Relaxed structures from a DFT study of GaN (P63mc) with Se on 2.08% of the N sites (9.2×10²⁰ cm⁻³); periodic array of neutral dopants, at the undoped r2SCAN lattice

They can include metastable forms, forms that only their symmetry keeps from distorting, and reference structures, such as a clean host or a free molecule. Many lattices were held, and may come from another functional.

A doped cell (48 Ga, 47 N and 1 Se atoms), relaxed in r2SCAN on the undoped crystal's lattice:
96
Lattice="0 0 10.3689 0 11.0292 0 -9.5516 5.5146 0" pbc="T T T"
Ga -4.769 4.591 0.002
Ga 0 7.361 0.002
Ga -4.783 10.106 0.002
Se 0 1.838 1.922
N -1.622 4.66 1.949
N -6.297 7.347 1.949
N -3.184 7.353 1.936
N -1.633 10.052 1.949
N -7.93 10.175 1.949
N -6.368 12.867 1.936
N -3.255 12.861 1.949
N -7.919 15.566 1.949
N -4.761 4.587 1.954
N 0 7.369 1.954
N -4.79 10.102 1.954
Ga -3.176 3.672 2.596
Ga -4.72 6.416 2.595
Ga -1.604 6.491 2.595
Ga -6.375 9.187 2.596
Ga -3.228 9.151 2.595
Ga 0 9.2 2.596
Ga -4.832 11.93 2.595
Ga -7.947 12.006 2.595
Ga -6.324 14.666 2.595
Ga 0 4.015 2.719
Ga -7.666 6.264 2.719
Ga -1.885 11.779 2.719
N -3.182 3.675 4.544
N -4.764 6.429 4.545
N -1.593 6.446 4.545
N -6.37 9.19 4.544
N -3.194 9.184 4.545
N 0 9.194 4.544
N -4.787 11.943 4.545
N -7.958 11.961 4.545
N -6.358 14.698 4.545
N 0 3.719 4.613
N -7.922 6.412 4.613
N -1.629 11.927 4.613
Ga 0 1.838 5.168
Ga -4.775 4.595 5.19
Ga -1.622 4.62 5.21
Ga -6.331 7.367 5.21
Ga -3.184 7.353 5.199
Ga 0 7.354 5.19
Ga -7.929 10.135 5.21
Ga -4.777 10.109 5.19
Ga -1.598 10.071 5.21
Ga -6.368 12.867 5.199
Ga -3.221 12.882 5.21
Ga -7.954 15.586 5.21
N 0 1.838 7.137
N -4.775 4.595 7.14
N -1.615 4.613 7.142
N -6.342 7.364 7.142
N -3.184 7.353 7.144
N 0 7.354 7.14
N -7.937 10.127 7.142
N -4.776 10.11 7.14
N -1.595 10.082 7.142
N -6.368 12.867 7.144
N -3.21 12.879 7.142
N -7.956 15.597 7.142
Ga 0 3.72 7.707
Ga -7.922 6.412 7.707
Ga -1.629 11.927 7.707
Ga -6.356 3.67 7.784
Ga -3.19 3.68 7.791
Ga -4.764 6.427 7.784
Ga -1.592 6.447 7.784
Ga -6.362 9.194 7.791
Ga -3.195 9.184 7.784
Ga 0 9.184 7.791
Ga -4.788 11.942 7.784
Ga -7.959 11.962 7.784
N -6.357 3.674 9.73
N -3.175 3.671 9.742
N 0 3.725 9.655
N -7.917 6.409 9.655
N -4.769 6.426 9.73
N -1.588 6.444 9.73
N -6.377 9.186 9.742
N -3.195 9.189 9.73
N 0 9.201 9.742
N -4.783 11.94 9.73
N -1.634 11.924 9.655
N -7.963 11.959 9.73
Ga 0 1.838 9.956
Ga -7.948 4.592 10.358
Ga -1.589 4.608 10.358
Ga -6.359 7.344 10.358
Ga -3.184 7.353 10.357
Ga -7.963 10.122 10.358
Ga -1.604 10.107 10.358
Ga -6.368 12.867 10.357
Ga -3.193 12.859 10.358
